Computed properties of CoPtNi2Si4 (I4mm)

This crystal was built from CoPtNi2Al4 (I4mm; itself made from NiAl by substitution) by replacing Al by Si.

The geometry is from PBEsol (our DFT code, 420 eV cutoff) under symmetry constraints. Values from the hybrid HISS (our DFT code), the machine-learned potential PET-OMat-S and r2SCAN (our DFT code) follow a separate relaxation.

Computing times, on virtual CPUs of a shared AMD EPYC server
Method | k-points | One run
PBEsol (our DFT code) | 9×9×9 | 41 s on 1 CPU
MS-B86bl (VASP) | 9×9×9 | not given
r2SCAN (our DFT code) | 9×9×9 | 42 s on 1 CPU
HISS (our DFT code) | 7×7×7 | 71 s on 4 CPUs
RPA@r2SCAN (VASP) | n/a | not given
PET-OMat-S | n/a | under 1 s on 1 CPU
One run is the wall time to compute the 8-atom cell from scratch, at fixed geometry with those k-points, plus any analysis of its bands, orbitals and charges, which differs between methods. The RPA's time for a cell covers about twenty starts of its program, on the primitive cell and several k-meshes, which count as one run.

The cell's proportions changed by 29% as it relaxed. The properties listed below are for a state with no moment on Co or Ni. HISS tends to make a metal's bands too wide and its moments too large, so a GGA is often nearer to measurement. HISS is a doubly range-separated hybrid on PBE, with exact exchange only at middle range. The density of states is a broadened average over interpolated bands, and can be 20% or more from the value at the Fermi level itself.

The crystal is tetragonal, I4mm (No. 107), with a = 3.670 Å, c = 14.157 Å. Its sites are Si 4b (0, 1/2, 0.3838), 4b (0, 1/2, 0.1129); Co 2a (0, 0, 0.4773); Ni 2a (0, 0, 0.0153), 2a (0, 0, 0.2857); Pt 2a (0, 0, 0.7284).

Property | Method and value
Formation energy (eV/atom) | PBEsol gives −0.415, PET-OMat-S gives −0.336, r2SCAN gives −0.274
Volume per atom (Å³) | PBEsol gives 11.92, HISS gives 11.69, PET-OMat-S gives 12.36, r2SCAN gives 11.99
Bulk modulus (GPa) | PBEsol gives 179, PET-OMat-S gives 154, r2SCAN gives 173
Density of states at E_F (states/eV per atom) | PBEsol gives 0.34, HISS gives 0.17, r2SCAN gives 0.29
Shear modulus (GPa) | PBEsol gives 58, PET-OMat-S gives 51, r2SCAN gives 68
Debye temperature from elasticity (K) | PBEsol gives 383, PET-OMat-S gives 364, r2SCAN gives 414
Highest phonon at Γ (cm⁻¹) | PBEsol gives 445, PET-OMat-S gives 441, r2SCAN gives 452

It has no band gap in PBEsol. It has none in HISS either.

At 0 K, PBEsol finds no imaginary vibration at the zone centre, though PET-OMat-S finds it unstable, with imaginary vibration in a supercell of 32 atoms (down to 98i cm⁻¹). The RPA's numerical error is about 5 meV per atom in a crystal with a clear gap and 15 in one without, or at times three times that, so it doesn't resolve smaller differences. Its formation energies count from magnetic elements whose own energies can be 0.1 to 0.2 eV per atom off. In RPA@r2SCAN (VASP), at the PBEsol geometry and so with some strain energy, this crystal's formation energy from the elements is −0.200 eV/atom.